Computed properties of Nb3Co3Ge2Si (P-62m)

Nb3Co3Ge2Si was modelled from Ti3Co3Ge2Si (P-62m; itself made from TiCoGe by substitution) by replacing Ti by Nb.

Structure relaxed by PBEsol in the program VASP. Also run on that structure: PBE (GPAW). Relaxed separately: the machine-learned potential PET-OMat-S.

Computing times, on virtual CPUs of a shared server
Method | k-points | One run
PBEsol (VASP) | 6×6×8 | not given
PBE (GPAW) | 6×6×8 | 5 min on 2 CPUs
PET-OMat-S | n/a | under 1 s on 1 CPU
One run is the wall time to compute the 9-atom cell from scratch, at fixed geometry with those k-points, plus any analysis of its bands, orbitals and charges, which differs between methods.

The density of states is a broadened average over interpolated bands, and can be 20% or more from the value at the Fermi level itself. In a related crystal, the spin moment per atom still moved on a denser k-mesh. The spins were started parallel, and another order may lie lower.

Property | Method and value
Formation energy (eV/atom) | PBEsol gives −0.555, PET-OMat-S gives −0.473
Spin moment per atom (μB) | PBEsol gives 0.16, PBE gives 0.16
Volume per atom (Å³) | PBEsol gives 13.55, PET-OMat-S gives 14.10
Bulk modulus (GPa) | PET-OMat-S gives 188
Density of states at E_F (states/eV per atom) | PBEsol gives 0.71, PBE gives 0.63

It has no band gap in PBEsol, and the states at the Fermi level are mainly Co d and Nb d. Local-orbital LDA in the program GPAW disagrees on the density of states at E_F, giving 1.01 states/eV per atom.

At 0 K, PET-OMat-S finds no imaginary vibration in a supercell of 72 atoms.

The crystal is hexagonal (P-62m). Its primitive cell in POSCAR format:
Nb3Co3Ge2Si
1.0
6.1974 0 0
-3.0987 5.3671 0
0 0 3.6675
Si Nb Co Ge
1 3 3 2
Direct
0 0 0.5
0.5851 0 0.5
0.4149 0.4149 0.5
0 0.5851 0.5
0.2379 0 0
0.7621 0.7621 0
0 0.2379 0
0.3333 0.6667 0
0.6667 0.3333 0